Trigonal TiBiRu2O6 from first principles

This crystal was derived from TiBiFe2O6 (R3; itself made from BiFeO3 by substitution) by replacing Fe by Ru.

How was it computed?
PBE: plane-wave DFT (Quantum ESPRESSO), gave the structure
PET-OMat-S: machine-learned potential, relaxed for itself

Computing times, on virtual CPUs of a shared server
Method | k-points | One run
PBE (Quantum ESPRESSO) | 7×7×7 | 2.6 min on 6 CPUs
r2SCAN (VASP) | 7×7×7 | not given
PET-OMat-S | n/a | under 1 s on 1 CPU
One run is the wall time to compute the 10-atom cell from scratch, at fixed geometry with those k-points, plus any analysis of its bands, orbitals and charges, which differs between methods.

The density of states is a broadened average over interpolated bands, and can be 20% or more from the value at the Fermi level itself.

Where are the atoms?
{"space_group": "R3 (No. 146, hexagonal axes)", "abc_angstrom": [5.215, 5.215, 15.259], "angles": [90, 90, 120], "sites": [["O", "9b", 0.3179, 0.3219, 0.2045], ["O", "9b", 0.0275, 0.4008, 0.0565], ["Ti", "3a", 0, 0, 0.4856], ["Ru", "3a", 0, 0, 0.7952], ["Ru", "3a", 0, 0, 0.2889], ["Bi", "3a", 0, 0, 0.9933]]}

What is known of its stability?
At 0 K, PET-OMat-S finds almost no stiffness against one strain.

What does the calculation predict?
Property | Method and value
Formation energy (eV/atom) | PBE gives −1.351
Volume per atom (Å³) | PBE gives 11.98, PET-OMat-S gives 12.03
Density of states at E_F (states/eV per atom) | PBE gives 1.09

It has no band gap in PBE, and the states at the Fermi level are mainly Ru d.